Relaxed structures: TaPbSe2

In TaPbSe2, every Pb atom was replaced by Zr or Cd. Each began in the structure of TaPbSe2, and the atoms and the lattice relaxed within its symmetry.

TaPbSe2 (P-6m2), relaxed in PW91 (GPAW):
{"group": "P-6m2", "cell": {"a": 3.48, "c": 9.48}, "sites": [["Pb", "1e", "2/3", "1/3", 0], ["Se", "2i", "2/3", "1/3", 0.3247], ["Ta", "1b", 0, 0, 0.5]]}

TaPbSe2 (P-6m2), relaxed in rev-vdW-DF2 (CP2K):
{"group": "P-6m2", "cell": {"a": 3.482, "c": 9.519}, "sites": [["Pb", "1e", "2/3", "1/3", 0], ["Se", "2i", "2/3", "1/3", 0.3251], ["Ta", "1b", 0, 0, 0.5]]}

TaZrSe2 (P-6m2), unstable to distortion according to a learned potential, relaxed in r2SCAN (VASP):
{"group": "P-6m2", "cell": {"a": 3.376, "c": 8.842}, "sites": [["Se", "2i", "2/3", "1/3", 0.3075], ["Ta", "1b", 0, 0, 0.5], ["Zr", "1e", "2/3", "1/3", 0]]}

TaZrSe2 (P-6m2), unstable to distortion according to a learned potential, relaxed in rev-vdW-DF2 (CP2K):
{"group": "P-6m2", "cell": {"a": 3.353, "c": 8.925}, "sites": [["Se", "2i", "2/3", "1/3", 0.306], ["Ta", "1b", 0, 0, 0.5], ["Zr", "1e", "2/3", "1/3", 0]]}

TaCdSe2 (P-6m2), unstable to distortion according to a learned potential, relaxed in PW91 (GPAW):
{"group": "P-6m2", "cell": {"a": 3.427, "c": 9.404}, "sites": [["Cd", "1e", "2/3", "1/3", 0], ["Se", "2i", "2/3", "1/3", 0.3211], ["Ta", "1b", 0, 0, 0.5]]}

TaCdSe2 (P-6m2), unstable to distortion according to a learned potential, relaxed in r2SCAN (VASP):
{"group": "P-6m2", "cell": {"a": 3.414, "c": 9.271}, "sites": [["Cd", "1e", "2/3", "1/3", 0], ["Se", "2i", "2/3", "1/3", 0.3199], ["Ta", "1b", 0, 0, 0.5]]}

TaCdSe2 (P-6m2), unstable to distortion according to a learned potential, relaxed in rev-vdW-DF2 (CP2K):
{"group": "P-6m2", "cell": {"a": 3.413, "c": 9.404}, "sites": [["Cd", "1e", "2/3", "1/3", 0], ["Se", "2i", "2/3", "1/3", 0.3202], ["Ta", "1b", 0, 0, 0.5]]}
